Relaxed structures: Zr3GeN

In Zr3GeN, one N atom in 6 was replaced by C or O. All runs used one cell of 30 atoms, in which the atoms and the lattice relaxed.

Zr3GeN (Cmcm), relaxed in r2SCAN+D3(BJ)-ATM:
{"group": "Cmcm", "cell": {"a": 3.488, "b": 11.145, "c": 8.617}, "sites": [["Ge", "4c", 0, 0.2527, 0.75], ["N", "4a", 0, 0, 0], ["Zr", "4c", 0, 0.0581, 0.25], ["Zr", "8f", 0, 0.3704, 0.0522]]}

C substituting for N in Zr3GeN (Cmcm), 1 in 6, relaxed in r2SCAN:
{"group": "C2/m", "cell": {"a": 11.201, "b": 10.493, "c": 8.676, "beta": 90.26}, "sites": [["C", "2a", 0, 0, 0], ["Ge", "4i", 0.2474, 0.5, 0.25], ["Ge", "8j", 0.2476, 0.167, 0.2502], ["N", "2c", 0, 0, 0.5], ["N", "4g", 0, 0.3335, 0], ["N", "4h", 0, 0.3334, 0.5], ["Zr", "4i", 0.0587, 0, 0.2522], ["Zr", "4i", 0.1285, 0.5, 0.9477], ["Zr", "4i", 0.1294, 0.5, 0.5513], ["Zr", "8j", 0.0576, 0.3334, 0.2508], ["Zr", "8j", 0.1295, 0.1668, 0.5508], ["Zr", "8j", 0.1295, 0.1672, 0.9477]]}

C substituting for N in Zr3GeN (Cmcm), 1 in 6, relaxed in PBEsol:
{"group": "C2/m", "cell": {"a": 11.093, "b": 10.368, "c": 8.636, "beta": 90.26}, "sites": [["C", "2a", 0, 0, 0], ["Ge", "4i", 0.2483, 0.5, 0.2498], ["Ge", "8j", 0.248, 0.1669, 0.2504], ["N", "2c", 0, 0, 0.5], ["N", "4g", 0, 0.3335, 0], ["N", "4h", 0, 0.3334, 0.5], ["Zr", "4i", 0.0574, 0, 0.2519], ["Zr", "4i", 0.1283, 0.5, 0.9485], ["Zr", "4i", 0.1291, 0.5, 0.5504], ["Zr", "8j", 0.0565, 0.3335, 0.2506], ["Zr", "8j", 0.1291, 0.1668, 0.5501], ["Zr", "8j", 0.1295, 0.1676, 0.9486]]}

C substituting for N in Zr3GeN (Cmcm), 1 in 6, relaxed in r2SCAN+D3(BJ)-ATM:
{"group": "C2/m", "cell": {"a": 11.158, "b": 10.466, "c": 8.657, "beta": 90.26}, "sites": [["C", "2a", 0, 0, 0], ["Ge", "4i", 0.2477, 0.5, 0.25], ["Ge", "8j", 0.2477, 0.167, 0.2502], ["N", "2c", 0, 0, 0.5], ["N", "4g", 0, 0.3335, 0], ["N", "4h", 0, 0.3334, 0.5], ["Zr", "4i", 0.0586, 0, 0.2522], ["Zr", "4i", 0.1287, 0.5, 0.9478], ["Zr", "4i", 0.1296, 0.5, 0.5512], ["Zr", "8j", 0.0575, 0.3334, 0.2508], ["Zr", "8j", 0.1296, 0.1668, 0.5507], ["Zr", "8j", 0.1297, 0.1672, 0.9478]]}

C substituting for N in Zr3GeN (Cmcm), 1 in 6, relaxed in HISS:
{"group": "C2/m", "cell": {"a": 11.129, "b": 10.462, "c": 8.615, "beta": 90.28}, "sites": [["C", "2a", 0, 0, 0], ["Ge", "4i", 0.2475, 0.5, 0.2501], ["Ge", "8j", 0.2479, 0.1671, 0.2501], ["N", "2c", 0, 0, 0.5], ["N", "4g", 0, 0.3335, 0], ["N", "4h", 0, 0.3334, 0.5], ["Zr", "4i", 0.0591, 0, 0.2523], ["Zr", "4i", 0.1284, 0.5, 0.9484], ["Zr", "4i", 0.1296, 0.5, 0.5505], ["Zr", "8j", 0.0578, 0.3333, 0.251], ["Zr", "8j", 0.1293, 0.1668, 0.9483], ["Zr", "8j", 0.1296, 0.1667, 0.5499]]}

C substituting for N in Zr3GeN (Cmcm), 1 in 6, relaxed in HSE06:
{"group": "C2/m", "cell": {"a": 11.169, "b": 10.438, "c": 8.647, "beta": 90.27}, "sites": [["C", "2a", 0, 0, 0], ["Ge", "4i", 0.2476, 0.5, 0.2499], ["Ge", "8j", 0.2477, 0.167, 0.2502], ["N", "2c", 0, 0, 0.5], ["N", "4g", 0, 0.3335, 0], ["N", "4h", 0, 0.3334, 0.5], ["Zr", "4i", 0.0582, 0, 0.2522], ["Zr", "4i", 0.128, 0.5, 0.9484], ["Zr", "4i", 0.1291, 0.5, 0.5505], ["Zr", "8j", 0.0571, 0.3334, 0.2509], ["Zr", "8j", 0.1291, 0.1672, 0.9484], ["Zr", "8j", 0.1291, 0.1667, 0.55]]}

O substituting for N in Zr3GeN (Cmcm), 1 in 6, relaxed in r2SCAN:
{"group": "C2/m", "cell": {"a": 11.152, "b": 10.533, "c": 8.619, "beta": 90.18}, "sites": [["Ge", "4i", 0.2486, 0.5, 0.751], ["Ge", "8j", 0.2463, 0.166, 0.7495], ["N", "2c", 0, 0, 0.5], ["N", "4g", 0, 0.3342, 0], ["N", "4h", 0, 0.3336, 0.5], ["O", "2a", 0, 0, 0], ["Zr", "4i", 0.0575, 0, 0.7482], ["Zr", "4i", 0.1295, 0.5, 0.4469], ["Zr", "4i", 0.1305, 0.5, 0.0527], ["Zr", "8j", 0.0587, 0.3341, 0.7502], ["Zr", "8j", 0.1296, 0.1672, 0.4466], ["Zr", "8j", 0.1312, 0.1702, 0.0524]]}

O substituting for N in Zr3GeN (Cmcm), 1 in 6, relaxed in PBEsol:
{"group": "C2/m", "cell": {"a": 11.032, "b": 10.417, "c": 8.58, "beta": 90.18}, "sites": [["Ge", "4i", 0.2494, 0.5, 0.7508], ["Ge", "8j", 0.2475, 0.1661, 0.7496], ["N", "2c", 0, 0, 0.5], ["N", "4g", 0, 0.3343, 0], ["N", "4h", 0, 0.3336, 0.5], ["O", "2a", 0, 0, 0], ["Zr", "4i", 0.0567, 0, 0.7482], ["Zr", "4i", 0.1291, 0.5, 0.448], ["Zr", "4i", 0.13, 0.5, 0.0516], ["Zr", "8j", 0.0579, 0.334, 0.7502], ["Zr", "8j", 0.1292, 0.1671, 0.4479], ["Zr", "8j", 0.1303, 0.1698, 0.0513]]}

O substituting for N in Zr3GeN (Cmcm), 1 in 6, relaxed in r2SCAN+D3(BJ)-ATM:
{"group": "C2/m", "cell": {"a": 11.115, "b": 10.499, "c": 8.6, "beta": 90.17}, "sites": [["Ge", "4i", 0.2486, 0.5, 0.751], ["Ge", "8j", 0.2465, 0.1661, 0.7495], ["N", "2c", 0, 0, 0.5], ["N", "4g", 0, 0.3342, 0], ["N", "4h", 0, 0.3335, 0.5], ["O", "2a", 0, 0, 0], ["Zr", "4i", 0.0574, 0, 0.7483], ["Zr", "4i", 0.1297, 0.5, 0.447], ["Zr", "4i", 0.1306, 0.5, 0.0526], ["Zr", "8j", 0.0586, 0.3341, 0.7502], ["Zr", "8j", 0.1298, 0.1672, 0.4468], ["Zr", "8j", 0.1313, 0.1701, 0.0524]]}

O substituting for N in Zr3GeN (Cmcm), 1 in 6, relaxed in HISS:
{"group": "C2/m", "cell": {"a": 11.098, "b": 10.484, "c": 8.561, "beta": 90.17}, "sites": [["Ge", "4i", 0.2481, 0.5, 0.7512], ["Ge", "8j", 0.2457, 0.166, 0.7494], ["N", "2c", 0, 0, 0.5], ["N", "4g", 0, 0.3341, 0], ["N", "4h", 0, 0.3335, 0.5], ["O", "2a", 0, 0, 0], ["Zr", "4i", 0.0577, 0, 0.7483], ["Zr", "4i", 0.1294, 0.5, 0.4466], ["Zr", "4i", 0.1307, 0.5, 0.0529], ["Zr", "8j", 0.0589, 0.3342, 0.7504], ["Zr", "8j", 0.1296, 0.1672, 0.4462], ["Zr", "8j", 0.1316, 0.1705, 0.0527]]}

O substituting for N in Zr3GeN (Cmcm), 1 in 6, relaxed in HSE06:
{"group": "C2/m", "cell": {"a": 11.113, "b": 10.483, "c": 8.589, "beta": 90.19}, "sites": [["Ge", "4i", 0.2486, 0.5, 0.751], ["Ge", "8j", 0.2464, 0.166, 0.7494], ["N", "2c", 0, 0, 0.5], ["N", "4g", 0, 0.3342, 0], ["N", "4h", 0, 0.3336, 0.5], ["O", "2a", 0, 0, 0], ["Zr", "4i", 0.0573, 0, 0.7483], ["Zr", "4i", 0.1289, 0.5, 0.4471], ["Zr", "4i", 0.1301, 0.5, 0.0524], ["Zr", "8j", 0.0585, 0.3341, 0.7504], ["Zr", "8j", 0.1291, 0.1672, 0.4468], ["Zr", "8j", 0.1309, 0.1703, 0.0522]]}
